Relaxed structures: In2Al2PAs3

One point defect at a time was put into In2Al2PAs3: In-on-Al antisite; P-on-In antisite. The perfect cell has 32 atoms. Its lattice was held, and the atoms relaxed.

In2Al2PAs3 (P-4m2), relaxed in HSE06:
{"group": "P-4m2", "cell": {"a": 4.128, "c": 11.69}, "sites": [["Al", "2g", 0, 0.5, 0.6184], ["As", "1d", 0, 0, 0.5], ["As", "2f", 0.5, 0.5, 0.2652], ["In", "2g", 0, 0.5, 0.1277], ["P", "1a", 0, 0, 0]]}

A neutral In-on-Al antisite in In2Al2PAs3 (P-4m2), 32-atom cell, relaxed in HSE06:
32
Lattice="0 8.2557 0 -8.2557 0 0 4.1278 4.1278 11.6898" pbc="T T T"
P -4.11 8.256 0.015
P -0.017 8.256 0.015
In -4.099 2.086 1.468
In -0.029 2.086 1.468
In -4.099 6.17 1.468
In -0.029 6.17 1.468
As -6.192 2.162 3.009
As -6.192 6.094 3.009
As -2.064 2.064 3.108
As -2.064 6.192 3.108
Al -6.192 4.128 4.457
Al -2.064 4.128 4.461
In -6.192 8.256 4.463
Al -2.064 8.256 4.469
As -4.125 4.128 5.841
As -0.003 4.128 5.841
As -4.031 8.256 5.937
As -0.097 8.256 5.937
Al -4.107 6.168 7.253
Al -0.021 6.168 7.253
Al -4.107 10.343 7.253
Al -0.021 10.343 7.253
As -2.064 6.164 8.63
As 2.064 6.177 8.571
As -2.064 10.347 8.63
As 2.064 10.334 8.571
In 2.064 8.256 10.143
In 2.064 4.128 10.193
In -2.064 8.256 10.194
In -2.064 4.128 10.253
P 0.024 8.256 11.648
P 4.104 8.256 11.648

A neutral In-on-Al antisite in In2Al2PAs3 (P-4m2), 32-atom cell, relaxed in PBEsol:
32
Lattice="0 8.239 0 -8.239 0 0 4.1195 4.1195 11.6441" pbc="T T T"
P -4.101 8.239 0.016
P -0.019 8.239 0.016
In -4.089 2.082 1.459
In -0.03 2.082 1.459
In -4.089 6.157 1.459
In -0.03 6.157 1.459
As -6.179 2.157 2.994
As -6.179 6.082 2.994
As -2.06 2.06 3.094
As -2.06 6.179 3.094
Al -6.179 4.12 4.44
Al -2.06 4.119 4.442
In -6.179 8.239 4.445
Al -2.06 8.239 4.448
As -4.117 4.119 5.817
As -0.003 4.119 5.817
As -4.023 8.239 5.915
As -0.097 8.239 5.915
Al -4.098 6.155 7.227
Al -0.021 6.155 7.227
Al -4.098 10.323 7.227
Al -0.021 10.323 7.227
As 2.06 6.164 8.539
As 2.06 10.314 8.539
As -2.06 6.151 8.6
As -2.06 10.327 8.6
In 2.06 8.239 10.103
In -2.06 4.119 10.219
In 2.06 4.119 10.156
In -2.06 8.239 10.157
P 0.024 8.239 11.601
P 4.095 8.239 11.601

A neutral In-on-Al antisite in In2Al2PAs3 (P-4m2), 32-atom cell, relaxed in r2SCAN:
32
Lattice="0 8.2527 0 -8.2527 0 0 4.1263 4.1263 11.6927" pbc="T T T"
P -4.108 8.253 0.016
P -0.018 8.253 0.016
In -4.096 2.085 1.471
In -0.03 2.085 1.471
In -4.096 6.167 1.471
In -0.03 6.167 1.471
As -6.19 2.164 3.012
As -6.19 6.088 3.012
As -2.063 2.063 3.115
As -2.063 6.19 3.115
Al -6.19 4.126 4.461
Al -2.063 4.126 4.465
In -6.19 8.253 4.464
Al -2.063 8.253 4.472
As -4.124 4.126 5.843
As -0.003 4.126 5.843
As -4.028 8.253 5.94
As -0.099 8.253 5.94
Al -4.105 6.166 7.254
Al -0.021 6.166 7.254
Al -4.105 10.339 7.254
Al -0.021 10.339 7.254
As -2.063 6.161 8.627
As 2.063 6.175 8.567
As -2.063 10.344 8.627
As 2.063 10.331 8.567
In 2.063 8.253 10.141
In 2.063 4.126 10.192
In -2.063 8.253 10.194
In -2.063 4.126 10.254
P 0.025 8.253 11.65
P 4.102 8.253 11.65

A neutral P-on-In antisite in In2Al2PAs3 (P-4m2), 32-atom cell, relaxed in HSE06:
32
Lattice="0 8.2557 0 -8.2557 0 0 4.1278 4.1278 11.6898" pbc="T T T"
P 0 0.065 0.066
P 0 4.063 0.066
In -4.128 2.064 1.478
P 0 2.064 1.469
In -4.128 6.192 1.497
In 0 6.192 1.492
As -6.257 2.064 3.048
As -1.999 2.064 3.048
As -6.195 6.192 3.1
As -2.061 6.192 3.1
Al -6.21 4.12 4.448
Al -2.046 4.12 4.448
Al -6.21 8.264 4.448
Al -2.046 8.264 4.448
As -4.128 4.114 5.819
As -4.128 8.27 5.819
As 0 4.123 5.855
As 0 8.26 5.855
Al -4.128 6.192 7.204
Al 0 6.192 7.237
Al -4.128 10.32 7.224
Al 0 10.32 7.252
As -2.073 6.192 8.587
As 2.073 6.192 8.587
As -2.077 10.32 8.607
As 2.077 10.32 8.607
In -2.083 4.137 10.214
In 2.083 4.137 10.214
In -2.083 8.247 10.214
In 2.083 8.247 10.214
P 0 8.26 11.687
P 0 12.379 11.687

A neutral P-on-In antisite in In2Al2PAs3 (P-4m2), 32-atom cell, relaxed in PBEsol:
32
Lattice="0 8.239 0 -8.239 0 0 4.1195 4.1195 11.6441" pbc="T T T"
P 0 0.077 0.077
P 0 4.043 0.077
In -4.119 2.06 1.469
P 0 2.06 1.455
In -4.12 6.179 1.49
In 0 6.179 1.481
As -6.248 2.06 3.024
As -1.991 2.06 3.024
As -6.184 6.179 3.087
As -2.055 6.179 3.087
Al -6.198 4.108 4.426
Al -2.041 4.108 4.426
Al -6.198 8.25 4.426
Al -2.041 8.25 4.426
As -4.12 4.103 5.792
As 0 4.113 5.834
As 0 8.246 5.834
As -4.12 8.256 5.792
Al -4.119 6.179 7.172
Al 0 6.179 7.209
Al -4.119 10.299 7.197
Al 0 10.299 7.231
As -2.071 6.179 8.554
As 2.071 6.179 8.554
As -2.076 10.299 8.58
As 2.076 10.299 8.58
In -2.081 4.131 10.179
In 2.081 4.131 10.179
In -2.081 8.227 10.179
In 2.081 8.227 10.179
P 0 8.244 11.64
P 0 12.353 11.64

A neutral P-on-In antisite in In2Al2PAs3 (P-4m2), 32-atom cell, relaxed in r2SCAN:
32
Lattice="0 8.2527 0 -8.2527 0 0 4.1263 4.1263 11.6927" pbc="T T T"
P 0 0.065 0.065
P 0 4.061 0.065
In -4.126 2.063 1.481
P 0 2.063 1.469
In -4.126 6.19 1.5
In 0 6.19 1.495
As -6.245 2.063 3.059
As -2.007 2.063 3.059
As -6.193 6.19 3.107
As -2.06 6.19 3.107
Al -6.206 4.119 4.451
Al -2.047 4.119 4.451
Al -6.206 8.26 4.451
Al -2.047 8.26 4.451
As -4.126 4.114 5.822
As -4.126 8.265 5.822
As 0 4.122 5.856
As 0 8.257 5.856
Al -4.126 6.19 7.206
Al 0 6.19 7.236
Al -4.126 10.316 7.224
Al 0 10.316 7.25
As -2.072 6.19 8.583
As 2.072 6.19 8.583
As -2.076 10.316 8.601
As 2.076 10.316 8.601
In -2.081 4.135 10.212
In 2.081 4.135 10.212
In -2.081 8.244 10.212
In 2.081 8.244 10.212
P 0 8.257 11.689
P 0 12.374 11.689
